Relaxed structures: HfSbTe4

Sheets with different numbers of (100) layers were taken from layered HfSbTe4, stacked as in the bulk. Indices refer to the conventional cell of the ordered crystal (C2/m). Each sheet stands free in vacuum, and its atoms and in-plane lattice relaxed.

HfSbTe4 (C2/m), relaxed in r2SCAN+D3(BJ):
{"group": "C2/m", "cell": {"a": 15.118, "b": 3.932, "c": 7.373, "beta": 118.68}, "sites": [["Hf", "2a", 0, 0, 0], ["Sb", "2d", 0, 0.5, 0.5], ["Te", "4i", 0.1294, 0.5, 0.291], ["Te", "4i", 0.1338, 0, 0.8195]]}

HfSbTe4 (C2/m), relaxed in rVV10:
{"group": "C2/m", "cell": {"a": 14.864, "b": 4.031, "c": 7.576, "beta": 119.45}, "sites": [["Hf", "2a", 0, 0, 0], ["Sb", "2d", 0, 0.5, 0.5], ["Te", "4i", 0.133, 0.5, 0.2895], ["Te", "4i", 0.1392, 0, 0.8273]]}

A sheet of HfSbTe4 (C2/m), 1 layer, relaxed in r2SCAN+D3(BJ):
6
Lattice="7.3291 0 0 0 3.9424 0 0 0 16.604" pbc="T T F"
Te 2.279 0 6.537
Te 6.131 1.971 6.568
Hf 0 0 8.302
Sb 3.665 1.971 8.302
Te 1.198 1.971 10.036
Te 5.05 0 10.067

A sheet of HfSbTe4 (C2/m), 1 layer, relaxed in rVV10:
6
Lattice="7.4328 0 0 0 3.9961 0 0 0 16.604" pbc="T T F"
Te 2.289 0 6.497
Te 6.234 1.998 6.537
Hf 0 0 8.302
Sb 3.716 1.998 8.302
Te 5.144 0 10.107
Te 1.199 1.998 10.067

A sheet of HfSbTe4 (C2/m), 2 layers, relaxed in r2SCAN+D3(BJ):
12
Lattice="7.3439 0 0 0 3.927 0 0 0 23.076" pbc="T T F"
Te 2.296 0 6.404
Te 6.18 1.964 6.441
Sb 3.696 1.964 8.149
Hf 0.022 0 8.201
Te 5.065 0 9.948
Te 1.24 1.964 9.904
Te 6.08 1.964 13.128
Te 2.561 0 13.172
Sb 0.105 0 14.927
Hf 3.779 1.964 14.875
Te 4.966 0 16.635
Te 1.506 1.964 16.672

A sheet of HfSbTe4 (C2/m), 2 layers, relaxed in rVV10:
12
Lattice="7.4811 0 0 0 3.9832 0 0 0 23.076" pbc="T T F"
Te 2.317 0 6.398
Te 6.32 1.992 6.446
Hf 0.024 0 8.236
Sb 3.759 1.992 8.175
Te 5.186 0 10.029
Te 1.256 1.992 9.963
Te 6.168 1.992 13.047
Te 2.617 0 13.113
Hf 3.848 1.992 14.84
Sb 0.114 0 14.901
Te 5.034 0 16.63
Te 1.556 1.992 16.678
